Hexagonal ScInGa2O6 from first principles

ScInGa2O6 was derived from InGaO3 (P63/mmc) by making a 2 + 2 superlattice of In and Sc (0001) planes.

Structure relaxed by LDA in the program VASP. Also run on that structure: the hybrid HSE06 (VASP). Relaxed separately: the machine-learned potential MACE-MPA-0.

Computing times, on virtual CPUs of a shared server
Method | k-points | One run
LDA (VASP) | 8×8×1 | 4 min on 2 CPUs
r2SCAN (VASP) | 8×8×1 | 16 min on 8 CPUs
HSE06 (VASP) | 4×4×1 | 10 min on 16 CPUs
MACE-MPA-0 | n/a | under 1 s on 1 CPU
One run is the wall time to compute the 20-atom cell from scratch, at fixed geometry with those k-points, plus any analysis of its bands, orbitals and charges, which differs between methods.

The HSE06 k-mesh misses a band edge, which was reached by a step of 0.17 eV along the LDA bands.

The crystal is hexagonal (P-6m2). Its primitive cell in fractional coordinates:
a, b, c = 3.282, 3.282, 23.546 Å; α, β, γ = 90°, 90°, 120°
O 0.6667 0.3333 0.2118
O 0.6667 0.3333 0.7027
O 0.3333 0.6667 0.4568
O 0.3333 0.6667 0.9577
O 0.3333 0.6667 0.2932
O 0.3333 0.6667 0.7923
O 0.6667 0.3333 0.0473
O 0.6667 0.3333 0.5382
O 0 0 0.1309
O 0 0 0.6191
O 0 0 0.375
O 0 0 0.875
Ga 0.3333 0.6667 0.375
Ga 0.3333 0.6667 0.875
Ga 0.6667 0.3333 0.13
Ga 0.6667 0.3333 0.62
Sc 0 0 0.2524
Sc 0 0 0.4976
In 0 0 0.7475
In 0 0 0.0025

At 0 K, MACE-MPA-0 finds it unstable, with imaginary vibration in a supercell of 80 atoms (down to 94i cm⁻¹).

Band gap (eV): LDA gives 1.92, HSE06 gives 3.62
Formation energy (eV/atom): LDA gives −2.600, MACE-MPA-0 gives −2.361
Volume per atom (Å³): LDA gives 10.98, MACE-MPA-0 gives 11.68
Bulk modulus (GPa): MACE-MPA-0 gives 166

In LDA the gap is indirect; the valence edge is mainly O p; the conduction edge is mainly O s, Ga s and In s.